Co6GeSi (P4/mmm)

Co6GeSi was derived from Ru6GeSi (P4/mmm; itself made from Fe3Ge by substitution) by replacing Ru by Co.

The geometry is from PBE (Quantum ESPRESSO, 45 Ry cutoff) under symmetry constraints. Single-point runs followed with all-electron LDA (FLEUR). Values from the machine-learned potential PET-OMat-S follow a separate relaxation.

Computing times, on virtual CPUs of a shared server
Method | k-points | One run
PBE (Quantum ESPRESSO) | 9×9×5 | 2.6 min on 8 CPUs
LDA (FLEUR) | 9×9×5 | not given
PET-OMat-S | n/a | under 1 s on 1 CPU
One run is the wall time to compute the 8-atom cell from scratch, at fixed geometry with those k-points, plus any analysis of its bands, orbitals and charges, which differs between methods.

The density of states is a broadened average over interpolated bands, and can be 20% or more from the value at the Fermi level itself. The spins were started parallel, and another order may lie lower.

The crystal is tetragonal (P4/mmm). Its primitive cell in fractional coordinates:
a, b, c = 3.532, 3.532, 7.06 Å; α, β, γ = 90°, 90°, 90°
Si 0 0 0.5
Ge 0 0 0
Co 0.5 0.5 0
Co 0.5 0 0.257
Co 0 0.5 0.257
Co 0.5 0.5 0.5
Co 0.5 0 0.743
Co 0 0.5 0.743

Property | PBE | PET-OMat-S | LDA
Formation energy (eV/atom) | −0.113 | −0.154 | n/a
Spin moment per atom (μB) | 0.78 | n/a | 0.34
Volume per atom (Å³) | 11.01 | 10.98 | n/a
Bulk modulus (GPa) | n/a | 167 | n/a
Density of states at E_F (states/eV per atom) | 1.49 | n/a | 1.63

It has no band gap in PBE, and the states at the Fermi level are mainly Co d.

At 0 K, PET-OMat-S finds no imaginary vibration in a supercell of 32 atoms.